SrMg3Ge2 (Pn-3m)

SrMg3Ge2 was built from Mg2Ge (Fm-3m) by replacing 25% of the Mg by Sr in an ordered pattern.

The geometry is from r2SCAN (VASP, 500 eV cutoff) under symmetry constraints. Single-point runs followed with the hybrid HSE06 (VASP).

Computing times, on virtual CPUs of a shared Intel Xeon server
Method | k-points | One run
r2SCAN (VASP) | 4×4×4 | not given
GLLB-SC (GPAW) | 4×4×4 | 92 s on 2 CPUs
OFR2 (VASP) | 4×4×4 | not given
HSE06 (VASP) | 2×2×2 | not given
B3LYP (VASP) | 2×2×2 | not given
One run is the wall time to compute the 12-atom cell from scratch, at fixed geometry with those k-points, plus any analysis of its bands, orbitals and charges, which differs between methods.

The thermal expansion is from quasi-harmonic theory to first order, for the perfect crystal. Against 74 measured crystals, r2SCAN's mean coefficient was typically 10% off, and one time in ten 30% or more. PBEsol's was no worse, at 9% and 21%. The phonons were computed in supercells, with k-meshes of their own. The learned potential's expansion is only a rough guide: typically 10% off PBEsol's, and at times a third or more.

The crystal is cubic (Pn-3m). Its primitive cell in POSCAR format:
SrMg3Ge2
1.0
0 0 6.7983
6.7983 0 0
0 6.7983 0
Sr Mg Ge
2 6 4
Direct
0.25 0.25 0.25
0.75 0.75 0.75
0.25 0.75 0.75
0.75 0.25 0.75
0.75 0.75 0.25
0.75 0.25 0.25
0.25 0.75 0.25
0.25 0.25 0.75
0 0 0
0 0.5 0.5
0.5 0 0.5
0.5 0.5 0

Property | Method and value
Band gap (eV) | r2SCAN gives 0.38, HSE06 gives 0.51
Formation energy (eV/atom) | r2SCAN gives −0.238
Volume per atom (Å³) | r2SCAN gives 26.18
Mean linear thermal expansion coefficient at 300 K (10⁻⁶/K) | r2SCAN gives 19.9

In r2SCAN the gap is indirect; the valence edge is mainly Ge p; the conduction edge is mainly Mg s and Sr d. GLLB-SC in the program GPAW disagrees on the band gap, giving 0.96 eV. The hybrid B3LYP in the program VASP disagrees on the band gap, giving 0.89 eV.

At 0 K, r2SCAN finds no imaginary vibration at the zone centre. Its r2SCAN energy of mixing from Mg2Ge and Sr2Ge in the Fm-3m structure is +188 meV/atom.